Computed properties of CoNi2Si (Fm-3m)

CoNi2Si was derived from FeNi2Si (Fm-3m; itself made from Co2FeSi by substitution) by replacing Fe by Co.

Method
Quantum ESPRESSO relaxed the cell in PBEsol, with GBRV 1.5 ultrasoft PBEsol pseudopotentials, cutoffs of 45 Ry for the orbitals and 360 Ry for the density, and Gaussian smearing of 0.1 eV. A copy was also relaxed with the machine-learned potential SevenNet-l3i5.

Computing times, on virtual CPUs of a shared server
Method | k-points | One run
PBEsol (Quantum ESPRESSO) | 12×12×12 | 2.4 min on 2 CPUs
SevenNet-l3i5 | n/a | 1.8 s on 1 CPU
One run is the wall time to compute the 4-atom cell from scratch, at fixed geometry with those k-points, plus any analysis of its bands, orbitals and charges, which differs between methods.

A machine-learned potential finds that this structure, once disturbed, distorts and gains at least 86 meV per atom. The density of states is a broadened average over interpolated bands, and can be 20% or more from the value at the Fermi level itself. The Fermi velocity is from interpolated bands, which at times puts it 10 to 20% too low. Bulk CoNi2Si was computed with parallel spins. At its relaxed geometry under PBEsol, one antiparallel start ends about 25 meV per magnetic atom higher, and no other order was tried.

Structure
The crystal is cubic (Fm-3m). Its primitive cell in fractional coordinates:
a, b, c = 3.901, 3.901, 3.901 Å; α, β, γ = 60°, 60°, 60°
Si 0.5 0.5 0.5
Co 0 0 0
Ni 0.75 0.75 0.75
Ni 0.25 0.25 0.25

Properties
Property | PBEsol | SevenNet-l3i5
Formation energy (eV/atom) | −0.282 | −0.286
Spin moment per atom (μB) | 0.32 | n/a
Volume per atom (Å³) | 10.49 | 10.47
Density of states at E_F (states/eV per atom) | 1.27 | n/a
Mean Fermi velocity (10⁵ m/s) | 2.2 | n/a

It has no band gap in PBEsol, and the states at the Fermi level are mainly Co d and Ni d.

Stability
At 0 K, SevenNet-l3i5 finds almost no stiffness against one strain.